Relaxed structures: KNa2SbI6

In KNa2SbI6, every I atom was replaced by Cl or Br. Each began in the structure of KNa2SbI6, and the atoms and the lattice relaxed within its symmetry.

KNa2SbI6 (P4/m), unstable to distortion according to a learned potential, relaxed in PBE (GPAW):
{"group": "P4/m", "cell": {"a": 8.732, "c": 6.216}, "sites": [["I", "1a", 0, 0, 0], ["I", "1c", 0.5, 0.5, 0], ["I", "4k", 0.1798, 0.3704, 0.5], ["K", "1b", 0, 0, 0.5], ["Na", "2e", 0, 0.5, 0], ["Sb", "1d", 0.5, 0.5, 0.5]]}

KNa2SbI6 (P4/m), unstable to distortion according to a learned potential, relaxed in PBE+D3(BJ) (CP2K):
{"group": "P4/m", "cell": {"a": 8.487, "c": 6.182}, "sites": [["I", "1a", 0, 0, 0], ["I", "1c", 0.5, 0.5, 0], ["I", "4k", 0.1751, 0.3584, 0.5], ["K", "1b", 0, 0, 0.5], ["Na", "2e", 0, 0.5, 0], ["Sb", "1d", 0.5, 0.5, 0.5]]}

KNa2SbCl6 (P4/m), unstable to distortion according to a learned potential, relaxed in PBE+D3(BJ) (CP2K):
{"group": "P4/m", "cell": {"a": 7.499, "c": 5.479}, "sites": [["Cl", "1a", 0, 0, 0], ["Cl", "1c", 0.5, 0.5, 0], ["Cl", "4k", 0.1746, 0.3712, 0.5], ["K", "1b", 0, 0, 0.5], ["Na", "2e", 0, 0.5, 0], ["Sb", "1d", 0.5, 0.5, 0.5]]}

KNa2SbBr6 (P4/m), unstable to distortion according to a learned potential, relaxed in PBE+D3(BJ) (CP2K):
{"group": "P4/m", "cell": {"a": 7.89, "c": 5.786}, "sites": [["Br", "1a", 0, 0, 0], ["Br", "1c", 0.5, 0.5, 0], ["Br", "4k", 0.1744, 0.3663, 0.5], ["K", "1b", 0, 0, 0.5], ["Na", "2e", 0, 0.5, 0], ["Sb", "1d", 0.5, 0.5, 0.5]]}
